Relaxed structures: Zn3InGaO6

A uniaxial stress strained Zn3InGaO6 along [0001]. Positive strain is tensile. Indices refer to the conventional cell of the ordered crystal (R3m). The atoms and the rest of the lattice relaxed, so that the only stress is the imposed one.

Zn3InGaO6 (R3m), relaxed in PBE (VASP):
{"group": "R3m", "cell": {"a": 3.339, "c": 42.053}, "sites": [["Ga", "3a", 0, 0, 0.8632], ["In", "3a", 0, 0, 0.9987], ["O", "3a", 0, 0, 0.0867], ["O", "3a", 0, 0, 0.1963], ["O", "3a", 0, 0, 0.3059], ["O", "3a", 0, 0, 0.6913], ["O", "3a", 0, 0, 0.8155], ["O", "3a", 0, 0, 0.9106], ["Zn", "3a", 0, 0, 0.1343], ["Zn", "3a", 0, 0, 0.2587], ["Zn", "3a", 0, 0, 0.7387]]}

Zn3InGaO6 (R3m), -3% uniaxial strain along [0001], relaxed in PBE (VASP):
{"group": "R3m", "cell": {"a": 3.372, "c": 40.791}, "sites": [["Ga", "3a", 0, 0, 0.8631], ["In", "3a", 0, 0, 0.9989], ["O", "3a", 0, 0, 0.0863], ["O", "3a", 0, 0, 0.1961], ["O", "3a", 0, 0, 0.3062], ["O", "3a", 0, 0, 0.6912], ["O", "3a", 0, 0, 0.8149], ["O", "3a", 0, 0, 0.9109], ["Zn", "3a", 0, 0, 0.1348], ["Zn", "3a", 0, 0, 0.2582], ["Zn", "3a", 0, 0, 0.7395]]}

Zn3InGaO6 (R3m), -1.5% uniaxial strain along [0001], relaxed in PBE (VASP):
{"group": "R3m", "cell": {"a": 3.355, "c": 41.422}, "sites": [["Ga", "3a", 0, 0, 0.1369], ["In", "3a", 0, 0, 0.0012], ["O", "3a", 0, 0, 0.0892], ["O", "3a", 0, 0, 0.1848], ["O", "3a", 0, 0, 0.3087], ["O", "3a", 0, 0, 0.694], ["O", "3a", 0, 0, 0.8038], ["O", "3a", 0, 0, 0.9135], ["Zn", "3a", 0, 0, 0.2609], ["Zn", "3a", 0, 0, 0.7415], ["Zn", "3a", 0, 0, 0.8654]]}

Zn3InGaO6 (R3m), +1.5% uniaxial strain along [0001], relaxed in PBE (VASP):
{"group": "R3m", "cell": {"a": 3.324, "c": 42.684}, "sites": [["Ga", "3a", 0, 0, 0.8632], ["In", "3a", 0, 0, 0.9986], ["O", "3a", 0, 0, 0.0869], ["O", "3a", 0, 0, 0.1964], ["O", "3a", 0, 0, 0.3058], ["O", "3a", 0, 0, 0.6914], ["O", "3a", 0, 0, 0.8158], ["O", "3a", 0, 0, 0.9104], ["Zn", "3a", 0, 0, 0.1341], ["Zn", "3a", 0, 0, 0.2589], ["Zn", "3a", 0, 0, 0.7384]]}

Zn3InGaO6 (R3m), +3% uniaxial strain along [0001], relaxed in PBE (VASP):
{"group": "R3m", "cell": {"a": 3.311, "c": 43.315}, "sites": [["Ga", "3a", 0, 0, 0.1368], ["In", "3a", 0, 0, 0.0014], ["O", "3a", 0, 0, 0.0897], ["O", "3a", 0, 0, 0.184], ["O", "3a", 0, 0, 0.3086], ["O", "3a", 0, 0, 0.6943], ["O", "3a", 0, 0, 0.8035], ["O", "3a", 0, 0, 0.913], ["Zn", "3a", 0, 0, 0.2619], ["Zn", "3a", 0, 0, 0.7408], ["Zn", "3a", 0, 0, 0.8661]]}

Zn3InGaO6 (R3m), +3% uniaxial strain along [0001], other dimensions held, relaxed in PBE (VASP):
{"group": "R3m", "cell": {"a": 3.339, "c": 43.315}, "sites": [["Ga", "3a", 0, 0, 0.8632], ["In", "3a", 0, 0, 0.9986], ["O", "3a", 0, 0, 0.087], ["O", "3a", 0, 0, 0.1965], ["O", "3a", 0, 0, 0.3058], ["O", "3a", 0, 0, 0.6913], ["O", "3a", 0, 0, 0.816], ["O", "3a", 0, 0, 0.9104], ["Zn", "3a", 0, 0, 0.1341], ["Zn", "3a", 0, 0, 0.2591], ["Zn", "3a", 0, 0, 0.7381]]}
